Relaxed structures: HgZnS2

In HgZnS2, every Zn atom was replaced by Be, Mg or Cd. Each began in the structure of HgZnS2, and the atoms and the lattice relaxed within its symmetry.

HgBeS2 (R3m), relaxed in PBEsol (VASP):
{"group": "R3m", "cell": {"a": 3.732, "c": 19.176}, "sites": [["Be", "3a", 0, 0, 0.4997], ["Hg", "3a", 0, 0, 0.9925], ["S", "3a", 0, 0, 0.3933], ["S", "3a", 0, 0, 0.8645]]}

HgBeS2 (R3m), relaxed in LDA (Quantum ESPRESSO):
{"group": "R3m", "cell": {"a": 3.689, "c": 19.019}, "sites": [["Be", "3a", 0, 0, 0.4999], ["Hg", "3a", 0, 0, 0.9921], ["S", "3a", 0, 0, 0.3936], ["S", "3a", 0, 0, 0.8644]]}

HgMgS2 (R3m), relaxed in PBEsol (VASP):
{"group": "R3m", "cell": {"a": 4.097, "c": 19.776}, "sites": [["Hg", "3a", 0, 0, 0.0009], ["Mg", "3a", 0, 0, 0.4978], ["S", "3a", 0, 0, 0.1296], ["S", "3a", 0, 0, 0.6216]]}

HgCdS2 (R3m), relaxed in PBEsol (VASP):
{"group": "R3m", "cell": {"a": 4.148, "c": 20.259}, "sites": [["Cd", "3a", 0, 0, 0.4994], ["Hg", "3a", 0, 0, 0.0002], ["S", "3a", 0, 0, 0.126], ["S", "3a", 0, 0, 0.6244]]}

HgCdS2 (R3m), relaxed in LDA (Quantum ESPRESSO):
{"group": "R3m", "cell": {"a": 4.097, "c": 20.005}, "sites": [["Cd", "3a", 0, 0, 0.4994], ["Hg", "3a", 0, 0, 0.0002], ["S", "3a", 0, 0, 0.126], ["S", "3a", 0, 0, 0.6243]]}

HgCdS2 (R3m), held on the lattice of HgZnS2, relaxed in PBEsol (VASP):
{"group": "R3m", "cell": {"a": 3.956, "c": 19.662}, "sites": [["Cd", "3a", 0, 0, 0.5001], ["Hg", "3a", 0, 0, 0.0013], ["S", "3a", 0, 0, 0.1253], ["S", "3a", 0, 0, 0.6233]]}

HgCdS2 (R3m), held on the lattice of HgZnS2, relaxed in LDA (Quantum ESPRESSO):
{"group": "R3m", "cell": {"a": 3.906, "c": 19.46}, "sites": [["Cd", "3a", 0, 0, 0.5002], ["Hg", "3a", 0, 0, 0.0016], ["S", "3a", 0, 0, 0.1252], ["S", "3a", 0, 0, 0.623]]}
